Relaxed structures: Cr2ZnC

One point defect at a time was put into Cr2ZnC: C vacancy; Zn vacancy. The perfect cell has 32 atoms. Its lattice was held, and the atoms relaxed.

Cr2ZnC (P63/mmc), spin-polarized, relaxed in r2SCAN (VASP):
{"group": "P6_3/mmc", "cell": {"a": 2.834, "c": 12.733}, "sites": [["C", "2a", 0, 0, 0], ["Cr", "4f", "1/3", "2/3", 0.5836], ["Zn", "2c", "1/3", "2/3", 0.25]]}

Cr2ZnC (P63/mmc), spin-polarized, relaxed in PBEsol (VASP):
{"group": "P6_3/mmc", "cell": {"a": 2.802, "c": 12.626}, "sites": [["C", "2a", 0, 0, 0], ["Cr", "4f", "1/3", "2/3", 0.5831], ["Zn", "2c", "1/3", "2/3", 0.25]]}

A neutral C vacancy in Cr2ZnC (P63/mmc), 32-atom cell, spin-polarized, relaxed in r2SCAN (VASP) (doubtful):
{"group": "P-3m1", "cell": {"a": 5.667, "c": 12.733}, "sites": [["C", "1b", 0, 0, 0.5], ["C", "3e", 0, 0.5, 0], ["C", "3f", 0, 0.5, 0.5], ["Cr", "2d", "1/3", "2/3", 0.0837], ["Cr", "2d", "1/3", "2/3", 0.4076], ["Cr", "6i", 0.1526, 0.3053, 0.9228], ["Cr", "6i", 0.1678, 0.3357, 0.5841], ["Zn", "2d", "1/3", "2/3", 0.7575], ["Zn", "6i", 0.1608, 0.3216, 0.2475]]}

A neutral C vacancy in Cr2ZnC (P63/mmc), 32-atom cell, spin-polarized, relaxed in PBEsol (VASP):
{"group": "P-3m1", "cell": {"a": 5.605, "c": 12.626}, "sites": [["C", "1b", 0, 0, 0.5], ["C", "3e", 0, 0.5, 0], ["C", "3f", 0, 0.5, 0.5], ["Cr", "2d", "1/3", "2/3", 0.0792], ["Cr", "2d", "1/3", "2/3", 0.4164], ["Cr", "6i", 0.1515, 0.303, 0.9218], ["Cr", "6i", 0.1672, 0.3344, 0.5832], ["Zn", "2d", "1/3", "2/3", 0.7566], ["Zn", "6i", 0.1668, 0.3337, 0.2495]]}

A neutral Zn vacancy in Cr2ZnC (P63/mmc), 32-atom cell, spin-polarized, relaxed in PBEsol (VASP):
{"group": "P-6m2", "cell": {"a": 5.605, "c": 12.626}, "sites": [["C", "2h", "1/3", "2/3", 0.2466], ["C", "6n", 0.3337, 0.1668, 0.2482], ["Cr", "2g", 0, 0, 0.3311], ["Cr", "2i", "2/3", "1/3", 0.1651], ["Cr", "6n", 0.0003, 0.5002, 0.3314], ["Cr", "6n", 0.1665, 0.333, 0.1653], ["Zn", "1f", "2/3", "1/3", 0.5], ["Zn", "3j", 0.5016, 0.0031, 0], ["Zn", "3k", 0.1666, 0.3332, 0.5]]}
